Mo3IrAgAl3 (P3m1)

Mo3IrAgAl3 was built from Mo3IrCuAl3 (P3m1; itself made from IrAl3 by substitution) by replacing Cu by Ag.

Method
The geometry is from r2SCAN (our DFT code, 500 eV cutoff) under symmetry constraints. Values from PBEsol (our DFT code) follow a separate relaxation.

Computing times, on virtual CPUs of a shared AMD EPYC server
Method | k-points | One run
r2SCAN (our DFT code) | 10×10×5 | 92 s on 1 CPU
PBEsol (our DFT code) | 10×10×5 | 68 s on 1 CPU
r2SCAN+rVV10 (our DFT code) | 10×10×5 | 1.7 min on 2 CPUs
TM (VASP) | 10×10×5 | not given
HSE06 (our DFT code) | 8×8×4 | 81 s on 4 CPUs
sX-LDA (VASP) | 8×8×4 | not given
One run is the wall time to compute the 8-atom cell from scratch, at fixed geometry with those k-points, plus any analysis of its bands, orbitals and charges, which differs between methods. sX-LDA (VASP) takes its exact exchange from every second k-point along each axis.

The resistivity is only the part that phonons cause in a perfect, ordered crystal, by the Boltzmann equation with harmonic phonons and no thermal expansion. In tests, half of 74 compounds measured 1.1 to 2 times r2SCAN's value, or 1.2 to 2.1 times PBEsol's, in part from their defects. A quarter measured more, carbides often several times as much, and a few about a third less than was computed. Spin-orbit coupling is left out, and can matter with Ir: in tests with Ta, W, Re, Ir and Pt, leaving it out put the resistivity 4 to 36% low. The mean over directions is the inverse of the mean conductivity, and is near a polycrystal's value.

Structure
Trigonal, P3m1 (No. 156), with a = 4.316 Å, c = 8.139 Å
Al 1a (0, 0, 0.187), 1a (0, 0, 0.845), 1b (1/3, 2/3, 0.597)
Ag 1c (2/3, 1/3, 0.713)
Mo 1c (2/3, 1/3, 0.053), 1c (2/3, 1/3, 0.374), 1b (1/3, 2/3, 0.946)
Ir 1b (1/3, 2/3, 0.286)

Properties
Method | Formation energy (eV/atom) | Volume per atom (Å³) | Resistivity from phonons at 300 K (mean over directions), in μΩ cm | Bulk modulus (GPa)
r2SCAN | −0.066 | 16.41 | 71.5 | n/a
PBEsol | −0.034 | 16.18 | 84.7 | 165

It has no band gap in r2SCAN, and the states at the Fermi level are mainly Mo d. It has none in HSE06 or sX-LDA either.

Stability
At 0 K, r2SCAN finds no imaginary vibration in a supercell of 256 atoms.